Relaxed structures: LaCoSi

The outermost plane of Si on both faces of a (100) film of LaCoSi was replaced by Ga, As or Sn. The film has 12 atoms in its cell. They relaxed, at the in-plane lattice that an earlier step gave it.

A (100) film of LaCoSi, about 8 Å thick (on the ordered crystal's own axes), relaxed in PBEsol:
12
Lattice="3.9937 0 0 0 7.1778 0 0 0 18.9911" pbc="T T F"
La 1.997 5.318 6.329
Si 1.997 1.07 6.466
Co 0 0.016 6.781
La 0 2.327 8.33
Co 1.997 7.097 8.542
Si 0 5.894 8.616
Co 0 0.081 10.449
Si 1.997 1.283 10.375
La 1.997 4.851 10.661
Co 1.997 7.162 12.21
Si 0 6.108 12.525
La 0 1.86 12.662

A (100) film of LaCoSi, about 8 Å thick (on the ordered crystal's own axes), with Ga for the outermost Si, relaxed in PBEsol:
12
Lattice="3.9937 0 0 0 7.1778 0 0 0 19.3331" pbc="T T F"
Ga 1.997 1.19 6.429
La 1.997 5.381 6.441
Co 0 7.136 6.896
La 0 2.306 8.515
Co 1.997 7.09 8.707
Si 0 5.931 8.786
Si 1.997 1.247 10.547
Co 0 0.088 10.627
La 1.997 4.872 10.818
Co 1.997 0.042 12.437
La 0 1.797 12.892
Ga 0 5.987 12.904

A (100) film of LaCoSi, about 8 Å thick (on the ordered crystal's own axes), with As for the outermost Si, relaxed in PBEsol:
12
Lattice="3.9937 0 0 0 7.1778 0 0 0 19.3331" pbc="T T F"
La 1.997 5.294 6.523
As 1.997 1.133 6.612
Co 0 7.174 6.99
La 0 2.36 8.539
Co 1.997 7.112 8.72
Si 0 5.858 8.787
Si 1.997 1.32 10.546
Co 0 0.066 10.613
La 1.997 4.818 10.795
Co 1.997 0.004 12.343
As 0 6.045 12.721
La 0 1.884 12.81

A (100) film of LaCoSi, about 8 Å thick (on the ordered crystal's own axes), with Sn for the outermost Si, relaxed in PBEsol:
12
Lattice="3.9937 0 0 0 7.1778 0 0 0 19.3331" pbc="T T F"
Sn 1.997 1.334 6.261
La 1.997 5.32 6.474
Co 0 7.106 6.889
La 0 2.321 8.582
Co 1.997 7.117 8.673
Si 0 5.936 8.787
Si 1.997 1.242 10.547
Co 0 0.061 10.66
La 1.997 4.856 10.751
Co 1.997 0.072 12.445
La 0 1.858 12.859
Sn 0 5.843 13.072
